Relaxed structures: TiNbCu4

Biaxial strain was applied to TiNbCu4 in the (001) plane. Positive strain is tensile. The atoms and the rest of the lattice relaxed, so that the only stress is the imposed one.

TiNbCu4 (F-43m), +1% biaxial strain in the (001) plane, relaxed in LDA (GPAW):
{"group": "I-4m2", "cell": {"a": 4.819, "c": 6.673}, "sites": [["Cu", "8i", 0, 0.2504, 0.3751], ["Nb", "2a", 0, 0, 0], ["Ti", "2d", 0, 0.5, 0.75]]}

TiNbCu4 (F-43m), +2% biaxial strain in the (001) plane, relaxed in LDA (GPAW):
{"group": "I-4m2", "cell": {"a": 4.867, "c": 6.6}, "sites": [["Cu", "8i", 0, 0.2507, 0.3753], ["Nb", "2a", 0, 0, 0], ["Ti", "2d", 0, 0.5, 0.75]]}

TiNbCu4 (F-43m), +3% biaxial strain in the (001) plane, relaxed in LDA (GPAW):
{"group": "I-4m2", "cell": {"a": 4.915, "c": 6.53}, "sites": [["Cu", "8i", 0, 0.2509, 0.3755], ["Nb", "2a", 0, 0, 0], ["Ti", "2d", 0, 0.5, 0.75]]}

TiNbCu4 (F-43m), +3% biaxial strain in the (001) plane, other dimensions held, relaxed in LDA (GPAW):
{"group": "I-4m2", "cell": {"a": 4.915, "c": 6.748}, "sites": [["Cu", "8i", 0, 0.2506, 0.3751], ["Nb", "2a", 0, 0, 0], ["Ti", "2d", 0, 0.5, 0.75]]}
